Trigonal Cd3PbSeTe3 from first principles

This crystal was built from Cd3ZnSeTe3 (R3m; itself made from Cd4SeTe3 by substitution) by replacing Zn by Pb.

r2SCAN: meta-GGA DFT (our DFT code), gave the structure
HSE06: hybrid DFT (VASP), at the r2SCAN geometry
PBEsol: plane-wave DFT (our DFT code), relaxed for itself

Computing times, on virtual CPUs of a shared AMD EPYC server
Method | k-points | One run
r2SCAN (our DFT code) | 6×6×6 | 1.8 min on 1 CPU
PBEsol (our DFT code) | 6×6×6 | 63 s on 1 CPU
r2SCAN0 (VASP) | 3×3×3 | not given
HSE06 (VASP) | 3×3×3 | not given
One run is the wall time to compute the 8-atom cell from scratch, at fixed geometry with those k-points, plus any analysis of its bands, orbitals and charges, which differs between methods.

A machine-learned potential finds that this structure, once disturbed, distorts and gains at least 36 meV per atom. Spin-orbit coupling is left out of the properties listed below, though the crystal holds Pb and Te.

data_Cd3PbSeTe3
_symmetry_space_group_name_H-M 'R3m'
_symmetry_Int_Tables_number 160
_cell_length_a 4.565
_cell_length_b 4.565
_cell_length_c 48.019
_cell_angle_alpha 90
_cell_angle_beta 90
_cell_angle_gamma 120
loop_
_atom_site_label
_atom_site_fract_x
_atom_site_fract_y
_atom_site_fract_z
Pb1 0 0 0.0051
Se1 0 0 0.0706
Cd1 0 0 0.7528
Cd2 0 0 0.4992
Cd3 0 0 0.2456
Te1 0 0 0.8125
Te2 0 0 0.5589
Te3 0 0 0.3053

Property | r2SCAN | HSE06 | PBEsol
Band gap (eV) | 1.05 | 1.35 | 0.65
Formation energy (eV/atom) | −0.507 | n/a | −0.325
Volume per atom (Å³) | 36.10 | n/a | 35.01
Harmonic-mean electron mass (m_e) | 0.231 | n/a | 0.201

In r2SCAN the gap is indirect; the valence edge is mainly Te p. r2SCAN0 typically makes a semiconductor's gap 0.7 eV too wide. The hybrid r2SCAN0 in the program VASP disagrees on the band gap, giving 2.23 eV. VdW-DF2 in the program VASP disagrees on the volume per atom, giving 40.30 Å³.

At 0 K, PBEsol finds a vibration that is very soft or unstable.